Relaxed structures: RhZn7

In RhZn7, one Rh atom in 4 was replaced by Ir or Pt. All runs used one cell of 32 atoms, in which the atoms and the lattice relaxed.

RhZn7 (Fm-3m), relaxed in r2SCAN+SOC (our DFT code):
{"group": "Fm-3m", "cell": {"a": 7.598}, "sites": [["Rh", "4a", 0, 0, 0], ["Zn", "4b", 0, 0, 0.5], ["Zn", "24d", 0, 0.25, 0.25]]}

RhZn7 (Fm-3m), relaxed in HSE06 (our DFT code):
{"group": "Fm-3m", "cell": {"a": 7.688}, "sites": [["Rh", "4a", 0, 0, 0], ["Zn", "4b", 0, 0, 0.5], ["Zn", "24d", 0, 0.25, 0.25]]}

Ir substituting for Rh in RhZn7 (Fm-3m), 1 in 4, relaxed in r2SCAN (our DFT code):
{"group": "Pm-3m", "cell": {"a": 7.601}, "sites": [["Ir", "1a", 0, 0, 0], ["Rh", "3c", 0, 0.5, 0.5], ["Zn", "1b", 0.5, 0.5, 0.5], ["Zn", "3d", 0, 0, 0.5], ["Zn", "12i", 0, 0.2504, 0.2504], ["Zn", "12j", 0.2503, 0.2503, 0.5]]}

Pt substituting for Rh in RhZn7 (Fm-3m), 1 in 4, relaxed in r2SCAN (our DFT code):
{"group": "Pm-3m", "cell": {"a": 7.61}, "sites": [["Pt", "1a", 0, 0, 0], ["Rh", "3c", 0, 0.5, 0.5], ["Zn", "1b", 0.5, 0.5, 0.5], ["Zn", "3d", 0, 0, 0.5], ["Zn", "12i", 0, 0.2514, 0.2514], ["Zn", "12j", 0.2497, 0.2497, 0.5]]}

Pt substituting for Rh in RhZn7 (Fm-3m), 1 in 4, relaxed in PBEsol (VASP):
{"group": "Pm-3m", "cell": {"a": 7.584}, "sites": [["Pt", "1a", 0, 0, 0], ["Rh", "3c", 0, 0.5, 0.5], ["Zn", "1b", 0.5, 0.5, 0.5], ["Zn", "3d", 0, 0, 0.5], ["Zn", "12i", 0, 0.2514, 0.2514], ["Zn", "12j", 0.2498, 0.2498, 0.5]]}

Pt substituting for Rh in RhZn7 (Fm-3m), 1 in 4, relaxed in LDA (our DFT code):
{"group": "Pm-3m", "cell": {"a": 7.484}, "sites": [["Pt", "1a", 0, 0, 0], ["Rh", "3c", 0, 0.5, 0.5], ["Zn", "1b", 0.5, 0.5, 0.5], ["Zn", "3d", 0, 0, 0.5], ["Zn", "12i", 0, 0.2515, 0.2515], ["Zn", "12j", 0.2498, 0.2498, 0.5]]}

Pt substituting for Rh in RhZn7 (Fm-3m), 1 in 4, relaxed in r2SCAN+SOC (our DFT code):
{"group": "Pm-3m", "cell": {"a": 7.609}, "sites": [["Pt", "1a", 0, 0, 0], ["Rh", "3c", 0, 0.5, 0.5], ["Zn", "1b", 0.5, 0.5, 0.5], ["Zn", "3d", 0, 0, 0.5], ["Zn", "12i", 0, 0.2514, 0.2514], ["Zn", "12j", 0.2496, 0.2496, 0.5]]}

Pt substituting for Rh in RhZn7 (Fm-3m), 1 in 4, relaxed in HSE06 (our DFT code):
{"group": "Pm-3m", "cell": {"a": 7.7}, "sites": [["Pt", "1a", 0, 0, 0], ["Rh", "3c", 0, 0.5, 0.5], ["Zn", "1b", 0.5, 0.5, 0.5], ["Zn", "3d", 0, 0, 0.5], ["Zn", "12i", 0, 0.2516, 0.2516], ["Zn", "12j", 0.2497, 0.2497, 0.5]]}
